Relaxed structures: Hf2InC

The amount of B in Hf2InC was varied, by putting it in place of one C atom in cells of 32 and 16 atoms. In each cell the atoms and the lattice relaxed.

B substituting for C in Hf2InC (P63/mmc), 12.5% B, relaxed in r2SCAN (VASP):
{"group": "P-3m1", "cell": {"a": 6.64, "c": 14.824}, "sites": [["B", "1b", 0, 0, 0.5], ["C", "1a", 0, 0, 0], ["C", "3e", 0, 0.5, 0], ["C", "3f", 0, 0.5, 0.5], ["Hf", "2d", "1/3", "2/3", 0.5817], ["Hf", "2d", "1/3", "2/3", 0.9184], ["Hf", "6i", 0.1666, 0.3331, 0.0819], ["Hf", "6i", 0.1691, 0.3382, 0.4169], ["In", "2d", "1/3", "2/3", 0.2484], ["In", "6i", 0.1675, 0.335, 0.7504]]}

B substituting for C in Hf2InC (P63/mmc), 12.5% B, relaxed in LDA (Quantum ESPRESSO):
{"group": "P-3m1", "cell": {"a": 6.55, "c": 14.603}, "sites": [["B", "1b", 0, 0, 0.5], ["C", "1a", 0, 0, 0], ["C", "3e", 0, 0.5, 0], ["C", "3f", 0, 0.5, 0.5], ["Hf", "2d", "1/3", "2/3", 0.5823], ["Hf", "2d", "1/3", "2/3", 0.9178], ["Hf", "6i", 0.1665, 0.3331, 0.0825], ["Hf", "6i", 0.1694, 0.3387, 0.4163], ["In", "2d", "1/3", "2/3", 0.2483], ["In", "6i", 0.1675, 0.3349, 0.7503]]}

B substituting for C in Hf2InC (P63/mmc), 25% B, relaxed in r2SCAN (VASP):
16
Lattice="3.3318 0 0 -1.6659 2.8854 0 0 0 29.6941" pbc="T T T"
Hf 0 1.924 1.148
In 1.666 0.962 3.63
Hf 0 1.924 6.145
B 0 0 7.424
Hf 1.666 0.962 8.702
In 0 1.924 11.217
Hf 1.666 0.962 13.699
C 0 0 14.913
Hf 0 1.924 16.124
In 1.666 0.962 18.592
Hf 0 1.924 21.059
C 0 0 22.271
Hf 1.666 0.962 23.482
In 0 1.924 25.949
Hf 1.666 0.962 28.418
C 0 0 29.628

B substituting for C in Hf2InC (P63/mmc), 25% B, relaxed in LDA (Quantum ESPRESSO):
16
Lattice="3.2849 0 0 -1.6425 2.8448 0 0 0 29.2457" pbc="T T T"
Hf 0 1.897 1.138
In 1.642 0.948 3.576
Hf 0 1.897 6.037
B 0 0 7.311
Hf 1.642 0.948 8.586
In 0 1.897 11.047
Hf 1.642 0.948 13.485
C 0 0 14.688
Hf 0 1.897 15.889
In 1.642 0.948 18.312
Hf 0 1.897 20.733
C 0 0 21.934
Hf 1.642 0.948 23.136
In 0 1.897 25.557
Hf 1.642 0.948 27.98
C 0 0 29.18
